Computed properties of KYC4 (C2/m)

The starting structure is that of SrC2 (I4/mmm), with Sr replaced by equal parts of K and Y in one ordered arrangement.

How was it computed?
GPAW relaxed the cell in PBE, with GPAW's PBE PAW data sets, plane waves to 500 eV, Gaussian smearing of 0.02 eV. That geometry also served for the hybrid HSEsol (VASP).

Computing times, on virtual CPUs of a shared server
Method | k-points | One run
PBE (GPAW) | 7×7×4 | 66 s on 2 CPUs
HSEsol (VASP) | 4×4×2 | not given
One run is the wall time to compute the 6-atom cell from scratch, at fixed geometry with those k-points, plus any analysis of its bands, orbitals and charges, which differs between methods.

The formation energy's elemental references include diamond-cubic C.

Where are the atoms?
The crystal is monoclinic (C2/m). Its primitive cell in fractional coordinates:
a, b, c = 4.576, 4.576, 7.59 Å; α, β, γ = 112.61°, 112.61°, 49.71°
C 0.2026 0.2026 0.83
C 0.3316 0.3316 0.7837
C 0.6684 0.6684 0.2163
C 0.7974 0.7974 0.17
K 0.5 0.5 0.5
Y 0 0 0

What does the calculation predict?
Band gap (eV): PBE gives 2.21, HSEsol gives 3.42
Formation energy (eV/atom): PBE gives 0.099
Volume per atom (Å³): PBE gives 18.30
Bulk modulus (GPa): PBE gives 40
Harmonic-mean electron mass (m_e): PBE gives 0.778
Harmonic-mean hole mass (m_e): PBE gives 2.63
Shear modulus (GPa): PBE gives 18
Debye temperature from elasticity (K): PBE gives 332
Highest TO phonon at Γ (cm⁻¹): PBE gives 1863

In PBE the gap is indirect; the valence edge is mainly C p; the conduction edge is mainly Y d and C p. The machine-learned potential SevenNet-l3i5 has no result, as it relaxes the parent to another structure.

What is known of its stability?
At 0 K, PBE finds no imaginary vibration at the zone centre. In PBE it is unstable against its elements.